Tetragonal Nb2VMo from first principles

This crystal was built from Nb2WMo (P4/mmm) by replacing W by V.

r2SCAN: meta-GGA DFT (our DFT code), gave the structure
PBEsol: plane-wave DFT (our DFT code), relaxed for itself

Computing times, on virtual CPUs of a shared AMD EPYC server
Method | k-points | One run
r2SCAN (our DFT code) | 11×11×6 | 24 s on 1 CPU
PBEsol (our DFT code) | 11×11×6 | 16 s on 1 CPU
mBEEF (VASP) | 11×11×6 | not given
r2SCAN+SOC (VASP) | 11×11×6 | not given
One run is the wall time to compute the 4-atom cell from scratch, at fixed geometry with those k-points, plus any analysis of its bands, orbitals and charges, which differs between methods.

The plasma energy is the unscreened one, from the bands' slopes on the Fermi surface, which was sampled on a fine grid of its own, and not on the k-mesh. It is not the plasmon's energy, which is shifted by transitions between bands. Among metals that have been measured, Drude fits to optical data mostly come within 10% of such values for simple and noble metals. They are up to about 40% lower for transition metals and their compounds, and lower still for strongly correlated ones. The mean over directions is a root mean square. The resistivity is only the part that phonons cause in a perfect, ordered crystal, by the Boltzmann equation with harmonic phonons and no thermal expansion. In tests, half of 74 compounds measured 1.1 to 2 times r2SCAN's value, or 1.2 to 2.1 times PBEsol's, in part from their defects. A quarter measured more, carbides often several times as much, and a few about a third less than was computed. The mean over directions is the inverse of the mean conductivity, and is near a polycrystal's value.

Method | Formation energy (eV/atom) | Volume per atom (Å³) | Resistivity from phonons at 300 K (mean over directions), in μΩ cm | Drude plasma energy (mean over directions), in eV
r2SCAN | −0.043 | 16.19 | n/a | 7.55
PBEsol | −0.043 | 15.79 | 14.2 | 7.64

It has no band gap in r2SCAN, and the states at the Fermi level are mainly V d and Nb d.

At 0 K, PBEsol finds no imaginary vibration in a supercell of 128 atoms.

Tetragonal, P4/mmm (No. 123), with a = 3.189 Å, c = 6.368 Å
Nb 2g (0, 0, 0.249)
Mo 1d (1/2, 1/2, 1/2)
V 1c (1/2, 1/2, 0)